Relaxed structures: NaZnSeH

Biaxial strain was applied to NaZnSeH in the (11-20) plane. Positive strain is tensile. Indices refer to the conventional cell of the ordered crystal (R-3m). The atoms and the rest of the lattice relaxed, so that the only stress is the imposed one.

NaZnSeH (R-3m), relaxed in r2SCAN+SOC (our DFT code):
{"group": "R-3m", "cell": {"a": 3.957, "c": 32.305}, "sites": [["H", "6c", 0, 0, 0.1928], ["Na", "3a", 0, 0, 0], ["Na", "3b", 0, 0, 0.5], ["Se", "6c", 0, 0, 0.3941], ["Zn", "6c", 0, 0, 0.2425]]}

NaZnSeH (R-3m), relaxed in rev-vdW-DF2 (CP2K):
{"group": "R-3m", "cell": {"a": 3.995, "c": 32.597}, "sites": [["H", "6c", 0, 0, 0.1922], ["Na", "3a", 0, 0, 0], ["Na", "3b", 0, 0, 0.5], ["Se", "6c", 0, 0, 0.3937], ["Zn", "6c", 0, 0, 0.2423]]}

NaZnSeH (R-3m), -1.5% biaxial strain in the (11-20) plane, relaxed in r2SCAN (our DFT code):
{"group": "C2/m", "cell": {"a": 6.751, "b": 3.993, "c": 10.843, "beta": 101.98}, "sites": [["H", "4i", 0.1898, 0, 0.5754], ["Na", "2a", 0, 0, 0], ["Na", "2d", 0, 0.5, 0.5], ["Se", "4i", 0.107, 0.5, 0.8177], ["Zn", "4i", 0.2407, 0, 0.7264]]}

NaZnSeH (R-3m), -1.5% biaxial strain in the (11-20) plane, relaxed in PBEsol (our DFT code):
{"group": "C2/m", "cell": {"a": 6.707, "b": 3.968, "c": 10.829, "beta": 101.91}, "sites": [["H", "4i", 0.1888, 0, 0.5739], ["Na", "2a", 0, 0, 0], ["Na", "2d", 0, 0.5, 0.5], ["Se", "4i", 0.1066, 0.5, 0.817], ["Zn", "4i", 0.24, 0, 0.7255]]}

NaZnSeH (R-3m), -1.5% biaxial strain in the (11-20) plane, relaxed in r2SCAN+SOC (our DFT code):
{"group": "C2/m", "cell": {"a": 6.751, "b": 3.993, "c": 10.843, "beta": 101.98}, "sites": [["H", "4i", 0.1897, 0, 0.5754], ["Na", "2a", 0, 0, 0], ["Na", "2d", 0, 0.5, 0.5], ["Se", "4i", 0.107, 0.5, 0.8177], ["Zn", "4i", 0.2407, 0, 0.7263]]}

NaZnSeH (R-3m), -1.5% biaxial strain in the (11-20) plane, relaxed in rev-vdW-DF2 (CP2K):
{"group": "C2/m", "cell": {"a": 6.817, "b": 4.032, "c": 10.941, "beta": 101.99}, "sites": [["H", "4i", 0.1884, 0, 0.5734], ["Na", "2a", 0, 0, 0], ["Na", "2d", 0, 0.5, 0.5], ["Se", "4i", 0.1059, 0.5, 0.8189], ["Zn", "4i", 0.2385, 0, 0.7254]]}

NaZnSeH (R-3m), -0.75% biaxial strain in the (11-20) plane, relaxed in r2SCAN (our DFT code):
{"group": "C2/m", "cell": {"a": 6.803, "b": 3.974, "c": 10.926, "beta": 101.98}, "sites": [["H", "4i", 0.1913, 0, 0.5769], ["Na", "2a", 0, 0, 0], ["Na", "2d", 0, 0.5, 0.5], ["Se", "4i", 0.1065, 0.5, 0.8177], ["Zn", "4i", 0.2417, 0, 0.727]]}

NaZnSeH (R-3m), -0.75% biaxial strain in the (11-20) plane, relaxed in PBEsol (our DFT code):
{"group": "C2/m", "cell": {"a": 6.758, "b": 3.949, "c": 10.912, "beta": 101.91}, "sites": [["H", "4i", 0.1906, 0, 0.5754], ["Na", "2a", 0, 0, 0], ["Na", "2d", 0, 0.5, 0.5], ["Se", "4i", 0.1062, 0.5, 0.817], ["Zn", "4i", 0.2412, 0, 0.726]]}

NaZnSeH (R-3m), -0.75% biaxial strain in the (11-20) plane, relaxed in r2SCAN+SOC (our DFT code):
{"group": "C2/m", "cell": {"a": 6.802, "b": 3.974, "c": 10.925, "beta": 101.98}, "sites": [["H", "4i", 0.1913, 0, 0.5769], ["Na", "2a", 0, 0, 0], ["Na", "2d", 0, 0.5, 0.5], ["Se", "4i", 0.1065, 0.5, 0.8177], ["Zn", "4i", 0.2417, 0, 0.7269]]}

NaZnSeH (R-3m), -0.75% biaxial strain in the (11-20) plane, relaxed in rev-vdW-DF2 (CP2K):
{"group": "C2/m", "cell": {"a": 6.868, "b": 4.013, "c": 11.024, "beta": 101.99}, "sites": [["H", "4i", 0.1899, 0, 0.5746], ["Na", "2a", 0, 0, 0], ["Na", "2d", 0, 0.5, 0.5], ["Se", "4i", 0.1056, 0.5, 0.8187], ["Zn", "4i", 0.2398, 0, 0.7258]]}

NaZnSeH (R-3m), +0.75% biaxial strain in the (11-20) plane, relaxed in r2SCAN (our DFT code):
{"group": "C2/m", "cell": {"a": 6.905, "b": 3.94, "c": 11.091, "beta": 101.98}, "sites": [["H", "4i", 0.1941, 0, 0.5798], ["Na", "2a", 0, 0, 0], ["Na", "2d", 0, 0.5, 0.5], ["Se", "4i", 0.1052, 0.5, 0.8177], ["Zn", "4i", 0.2431, 0, 0.7281]]}

NaZnSeH (R-3m), +0.75% biaxial strain in the (11-20) plane, relaxed in PBEsol (our DFT code):
{"group": "C2/m", "cell": {"a": 6.86, "b": 3.914, "c": 11.077, "beta": 101.91}, "sites": [["H", "4i", 0.1938, 0, 0.5783], ["Na", "2a", 0, 0, 0], ["Na", "2d", 0, 0.5, 0.5], ["Se", "4i", 0.105, 0.5, 0.8169], ["Zn", "4i", 0.243, 0, 0.7272]]}

NaZnSeH (R-3m), +0.75% biaxial strain in the (11-20) plane, relaxed in r2SCAN+SOC (our DFT code):
{"group": "C2/m", "cell": {"a": 6.905, "b": 3.94, "c": 11.091, "beta": 101.98}, "sites": [["H", "4i", 0.1941, 0, 0.5798], ["Na", "2a", 0, 0, 0], ["Na", "2d", 0, 0.5, 0.5], ["Se", "4i", 0.1052, 0.5, 0.8177], ["Zn", "4i", 0.2431, 0, 0.7281]]}

NaZnSeH (R-3m), +0.75% biaxial strain in the (11-20) plane, relaxed in rev-vdW-DF2 (CP2K):
{"group": "C2/m", "cell": {"a": 6.972, "b": 3.977, "c": 11.191, "beta": 101.99}, "sites": [["H", "4i", 0.1952, 0, 0.5783], ["Na", "2a", 0, 0, 0], ["Na", "2d", 0, 0.5, 0.5], ["Se", "4i", 0.1087, 0.5, 0.8193], ["Zn", "4i", 0.2469, 0, 0.7278]]}

NaZnSeH (R-3m), +1.5% biaxial strain in the (11-20) plane, relaxed in r2SCAN (our DFT code):
{"group": "C2/m", "cell": {"a": 6.957, "b": 3.925, "c": 11.174, "beta": 101.98}, "sites": [["H", "4i", 0.1953, 0, 0.5812], ["Na", "2a", 0, 0, 0], ["Na", "2d", 0, 0.5, 0.5], ["Se", "4i", 0.1043, 0.5, 0.8176], ["Zn", "4i", 0.2435, 0, 0.7287]]}

NaZnSeH (R-3m), +1.5% biaxial strain in the (11-20) plane, relaxed in PBEsol (our DFT code):
{"group": "C2/m", "cell": {"a": 6.911, "b": 3.897, "c": 11.159, "beta": 101.91}, "sites": [["H", "4i", 0.1951, 0, 0.5797], ["Na", "2a", 0, 0, 0], ["Na", "2d", 0, 0.5, 0.5], ["Se", "4i", 0.1042, 0.5, 0.8168], ["Zn", "4i", 0.2436, 0, 0.7277]]}

NaZnSeH (R-3m), +1.5% biaxial strain in the (11-20) plane, relaxed in r2SCAN+SOC (our DFT code):
{"group": "C2/m", "cell": {"a": 6.957, "b": 3.925, "c": 11.173, "beta": 101.98}, "sites": [["H", "4i", 0.1953, 0, 0.5812], ["Na", "2a", 0, 0, 0], ["Na", "2d", 0, 0.5, 0.5], ["Se", "4i", 0.1043, 0.5, 0.8176], ["Zn", "4i", 0.2435, 0, 0.7287]]}

NaZnSeH (R-3m), +1.5% biaxial strain in the (11-20) plane, relaxed in rev-vdW-DF2 (CP2K):
{"group": "C2/m", "cell": {"a": 7.024, "b": 3.96, "c": 11.274, "beta": 101.99}, "sites": [["H", "4i", 0.1962, 0, 0.5795], ["Na", "2a", 0, 0, 0], ["Na", "2d", 0, 0.5, 0.5], ["Se", "4i", 0.1075, 0.5, 0.8191], ["Zn", "4i", 0.2467, 0, 0.7282]]}

NaZnSeH (R-3m), +1.5% biaxial strain in the (11-20) plane, other dimensions held, relaxed in r2SCAN (our DFT code):
{"group": "C2/m", "cell": {"a": 6.957, "b": 3.957, "c": 11.174, "beta": 101.98}, "sites": [["H", "4i", 0.1947, 0, 0.5814], ["Na", "2a", 0, 0, 0], ["Na", "2d", 0, 0.5, 0.5], ["Se", "4i", 0.1047, 0.5, 0.8173], ["Zn", "4i", 0.2433, 0, 0.7289]]}

NaZnSeH (R-3m), +1.5% biaxial strain in the (11-20) plane, other dimensions held, relaxed in PBEsol (our DFT code):
{"group": "C2/m", "cell": {"a": 6.911, "b": 3.931, "c": 11.159, "beta": 101.91}, "sites": [["H", "4i", 0.1944, 0, 0.5799], ["Na", "2a", 0, 0, 0], ["Na", "2d", 0, 0.5, 0.5], ["Se", "4i", 0.1045, 0.5, 0.8165], ["Zn", "4i", 0.2432, 0, 0.728]]}

NaZnSeH (R-3m), +1.5% biaxial strain in the (11-20) plane, other dimensions held, relaxed in r2SCAN+SOC (our DFT code):
{"group": "C2/m", "cell": {"a": 6.957, "b": 3.957, "c": 11.173, "beta": 101.98}, "sites": [["H", "4i", 0.1947, 0, 0.5814], ["Na", "2a", 0, 0, 0], ["Na", "2d", 0, 0.5, 0.5], ["Se", "4i", 0.1047, 0.5, 0.8173], ["Zn", "4i", 0.2433, 0, 0.7289]]}

NaZnSeH (R-3m), +1.5% biaxial strain in the (11-20) plane, other dimensions held, relaxed in rev-vdW-DF2 (CP2K):
{"group": "C2/m", "cell": {"a": 7.024, "b": 3.995, "c": 11.274, "beta": 101.99}, "sites": [["H", "4i", 0.1959, 0, 0.5794], ["Na", "2a", 0, 0, 0], ["Na", "2d", 0, 0.5, 0.5], ["Se", "4i", 0.1084, 0.5, 0.8186], ["Zn", "4i", 0.2471, 0, 0.7281]]}
